Relaxed structures: NbC

Films of NbC were cut with (001) or (110) faces. Each has the bulk's composition, and bare surfaces. The in-plane lattice was held at the bulk's, and all atoms relaxed.

The (001) surface of NbC (Fm-3m), 13.5 Å film, relaxed in PBE (Quantum ESPRESSO):
12
Lattice="3.1696 0 0 0 3.1696 0 0 0 24.2179" pbc="T T F"
C 0 0 6.456
Nb 1.585 1.585 6.642
C 1.585 1.585 8.717
Nb 0 0 8.783
C 0 0 11.013
Nb 1.585 1.585 10.961
C 1.585 1.585 13.205
Nb 0 0 13.257
Nb 1.585 1.585 15.435
C 0 0 15.501
Nb 0 0 17.575
C 1.585 1.585 17.762

The (110) surface of NbC (Fm-3m), 14.3 Å film, relaxed in PBE (Quantum ESPRESSO):
18
Lattice="3.1696 0 0 0 4.4824 0 0 0 25.6917" pbc="T T F"
C 1.585 0 6.513
Nb 1.585 2.241 6.701
Nb 0 0 8.005
C 0 2.241 8.058
C 1.585 0 9.687
Nb 1.585 2.241 9.677
Nb 0 0 11.287
C 0 2.241 11.255
C 1.585 0 12.846
Nb 1.585 2.241 12.846
Nb 0 0 14.404
C 0 2.241 14.437
C 1.585 0 16.004
Nb 1.585 2.241 16.015
C 0 2.241 17.633
Nb 0 0 17.687
Nb 1.585 2.241 18.99
C 1.585 0 19.179
